Computed properties of Pd5S2 (C2/c)

The starting structure is a calculated one from the Alexandria database (agm003288371).

We optimised the atoms and lattice with plane-wave r2SCAN in our DFT code, keeping the symmetry. We then ran the hybrid HSE06 (our DFT code) on the result. For comparison we relaxed it with PBEsol (our DFT code).

Computing times, on virtual CPUs of a shared AMD EPYC server
Method | k-points | One run
r2SCAN (our DFT code) | 6×6×6 | 1.7 min on 2 CPUs
r2SCAN (VASP) | 6×6×6 | not given
PBEsol (our DFT code) | 6×6×6 | 1.7 min on 1 CPU
r2SCAN (our DFT code, second run) | 6×6×6 | 69 s on 2 CPUs
HSE06 (our DFT code) | 6×6×6 | 3.2 min on 12 CPUs
HSEsol (our DFT code) | 6×6×6 | 63 s on 12 CPUs
One run is the wall time to compute the 14-atom cell from scratch, at fixed geometry with those k-points, plus any analysis of its bands, orbitals and charges, which differs between methods.

The formation energy's elemental references include the S8 molecule. HSE06 tends to make a metal's bands too wide and its moments too large, so a GGA is often nearer to measurement. The density of states is a broadened average over interpolated bands, and can be 20% or more from the value at the Fermi level itself.

Property | Method and value
Formation energy (eV/atom) | r2SCAN gives −0.259, PBEsol gives −0.259
Volume per atom (Å³) | r2SCAN gives 15.24, PBEsol gives 14.67
Bulk modulus (GPa) | PBEsol gives 159
Density of states within 0.4 eV of E_F (states/eV per atom) | r2SCAN gives 0.56, HSE06 gives 0.38, PBEsol gives 0.61
Shear modulus (GPa) | PBEsol gives 31
Debye temperature from elasticity (K) | PBEsol gives 249

It has no band gap in r2SCAN, and the states at the Fermi level are mainly Pd d. It has none in HSE06 or HSEsol either.

At 0 K, PBEsol finds no imaginary vibration at the zone centre.

The crystal is monoclinic (C2/c). Its primitive cell in POSCAR format:
Pd5S2
1.0
6.7504 -2.9127 -0.0633
6.7504 2.9127 -0.0633
-0.7632 0 5.4345
S Pd
4 10
Direct
0.9346 0.302 0.1165
0.0654 0.698 0.8835
0.698 0.0654 0.3835
0.302 0.9346 0.6165
0.8627 0.1373 0.75
0.1373 0.8627 0.25
0.6571 0.5418 0.4293
0.3429 0.4582 0.5707
0.4582 0.3429 0.0707
0.5418 0.6571 0.9293
0.0868 0.3526 0.7649
0.9132 0.6474 0.2351
0.6474 0.9132 0.7351
0.3526 0.0868 0.2649